Relaxed structures: AuCuIn2O4

Films of AuCuIn2O4 with (010) faces were cut to different thicknesses. Each has the bulk's composition, and bare surfaces. Indices refer to the conventional cell of the ordered crystal (C2/m). On the hexagonal axes of the simpler crystal in which Cu and Au aren't told apart, (010) is of the type {11-20}. The in-plane lattice was held at the bulk's, and all atoms relaxed.

AuCuIn2O4 (C2/m), relaxed in PBEsol (Quantum ESPRESSO):
{"group": "C2/m", "cell": {"a": 12.078, "b": 3.303, "c": 5.691, "beta": 98.76}, "sites": [["Au", "2a", 0, 0, 0], ["Cu", "2d", 0, 0.5, 0.5], ["In", "4i", 0.2442, 0, 0.743], ["O", "4i", 0.1558, 0.5, 0.5476], ["O", "4i", 0.168, 0, 0.0635]]}

The (010) surface of AuCuIn2O4 (C2/m), 5.0 Å film, relaxed in PBEsol (Quantum ESPRESSO):
24
Lattice="5.6913 0.0014 0 -1.8421 11.9363 0 0 0 16.3165" pbc="T T F"
O 4.96 3.961 6.472
Au -0.921 5.968 6.549
O -1.111 7.977 6.472
O 2.73 1.853 6.591
In 1.058 3.006 6.589
In 2.791 8.932 6.589
O 1.119 10.084 6.591
Cu 2.846 0.001 6.804
Au 0 0 8.158
O 0.018 1.969 8.158
In 3.844 2.982 8.158
O 2.037 4.149 8.158
Cu 1.925 5.969 8.158
O 1.812 7.789 8.158
In 0.005 8.956 8.158
O 3.832 9.969 8.158
Cu 2.846 0.001 9.512
O 2.73 1.853 9.725
In 1.058 3.006 9.728
In 2.791 8.932 9.728
O 1.119 10.084 9.725
O 4.96 3.961 9.844
Au -0.921 5.968 9.767
O -1.111 7.977 9.844

The (010) surface of AuCuIn2O4 (C2/m), 6.6 Å film, relaxed in PBEsol (Quantum ESPRESSO):
32
Lattice="5.6913 0.0014 0 -1.8421 11.9363 0 0 0 17.9747" pbc="T T F"
O 4.909 3.953 6.413
O -1.06 7.985 6.413
Au -0.921 5.968 6.524
O 2.658 1.84 6.556
O 1.191 10.098 6.556
In 0.993 3.004 6.695
In 2.857 8.934 6.695
Cu 2.846 0.001 6.801
In 3.782 2.961 8.006
In 0.067 8.976 8.006
O 1.967 4.121 8.23
O 1.883 7.817 8.23
Au 0 0 8.269
O -0.011 1.988 8.263
Cu 1.925 5.969 8.341
O 3.86 9.95 8.263
Cu 2.846 0.001 9.634
O 2.804 1.849 9.745
O 4.781 3.982 9.712
Au -0.921 5.968 9.706
O -0.932 7.956 9.712
O 1.046 10.089 9.745
In 0.988 3.008 9.968
In 2.861 8.929 9.968
Cu 1.925 5.969 11.174
In 3.778 2.966 11.279
In 0.072 8.972 11.279
O 2.112 4.13 11.419
O 1.737 7.808 11.419
Au 0 0 11.45
O -0.139 2.017 11.562
O 3.988 9.921 11.562

The (010) surface of AuCuIn2O4 (C2/m), 8.3 Å film, relaxed in PBEsol (Quantum ESPRESSO):
40
Lattice="5.6913 0.0014 0 -1.8421 11.9363 0 0 0 19.6329" pbc="T T F"
O 4.931 3.955 6.457
O -1.082 7.983 6.457
O 2.702 1.841 6.589
In 1.026 2.998 6.628
Au -0.921 5.968 6.563
In 2.823 8.94 6.628
O 1.148 10.096 6.589
Cu 2.846 0.001 6.806
In 3.818 2.952 8.091
In 0.031 8.986 8.091
Au 0 0 8.238
O 0.035 1.985 8.212
O 1.996 4.132 8.174
O 1.853 7.806 8.174
O 3.815 9.953 8.212
Cu 1.925 5.969 8.251
Cu 2.846 0.001 9.816
O 2.87 1.881 9.816
In 1.038 3.055 9.816
O 4.76 3.961 9.816
Au -0.921 5.968 9.816
O -0.91 7.977 9.816
In 2.811 8.882 9.816
O 0.98 10.056 9.816
Au 0 0 11.395
O 0.035 1.985 11.421
Cu 1.925 5.969 11.382
O 3.815 9.953 11.421
In 3.818 2.952 11.542
O 1.996 4.132 11.459
O 1.853 7.806 11.459
In 0.031 8.986 11.542
Cu 2.846 0.001 12.827
O 2.702 1.841 13.044
In 1.026 2.998 13.005
In 2.823 8.94 13.005
O 1.148 10.096 13.044
Au -0.921 5.968 13.07
O 4.931 3.955 13.176
O -1.082 7.983 13.176
